Computed properties of Ti2MnRh2PdGa2 (P-4m2)

Ti2MnRh2PdGa2 was built from Ti2MnRh2CuGa2 (P-4m2) by replacing Cu by Pd.

The geometry is from r2SCAN (500 eV cutoff) under symmetry constraints. Values from the hybrid HSE12+SOC, PBEsol and the machine-learned potential PET-OMat-S follow a separate relaxation.

Computing times, on virtual CPUs of a shared AMD EPYC server
Method | k-points | One run
r2SCAN | 10×10×7 | 86 s on 1 CPU
PBEsol | 10×10×7 | 61 s on 1 CPU
r2SCAN (second run) | 10×10×7 | 78 s on 1 CPU
HSE12+SOC | 8×8×6 | 5.4 min on 16 CPUs
PET-OMat-S | n/a | under 1 s on 1 CPU
One run is the wall time to compute the 8-atom cell from scratch, at fixed geometry with those k-points, plus any analysis of its bands, orbitals and charges, which differs between methods.

The properties listed below are for a state with no moment on Mn. The formation energy's elemental references include antiferromagnetic fcc Mn. HSE12+SOC tends to make a metal's bands too wide and its moments too large, so a GGA is often nearer to measurement. HSE12 is a refit of the screened hybrid HSE06, with more exact exchange. The density of states is a broadened average over interpolated bands, and can be 20% or more from the value at the Fermi level itself.

Property | r2SCAN | HSE12+SOC | PBEsol | PET-OMat-S
Formation energy (eV/atom) | −0.717 | n/a | −0.730 | −0.697
Volume per atom (Å³) | 13.77 | 13.66 | 13.56 | 14.09
Bulk modulus (GPa) | 204 | n/a | 208 | 179
Density of states at E_F (states/eV per atom) | 0.31 | 0.18 | 0.34 | n/a
Shear modulus (GPa) | 85 | n/a | 82 | 74
Debye temperature from elasticity (K) | 424 | n/a | 418 | 398
Highest phonon at Γ (cm⁻¹) | n/a | n/a | 304 | 297

It has no band gap in r2SCAN. It has none in HSE12+SOC either.

At 0 K, PBEsol finds no imaginary vibration at the zone centre.

The crystal is tetragonal (P-4m2). Its primitive cell in POSCAR format:
Ti2MnRh2PdGa2
1.0
4.2105 0 0
0 4.2105 0
0 0 6.2149
Ti Mn Pd Ga Rh
2 1 1 2 2
Direct
0 0.5 0.2345
0.5 0 0.7655
0 0 0
0.5 0.5 0.5
0 0.5 0.7598
0.5 0 0.2402
0.5 0.5 0
0 0 0.5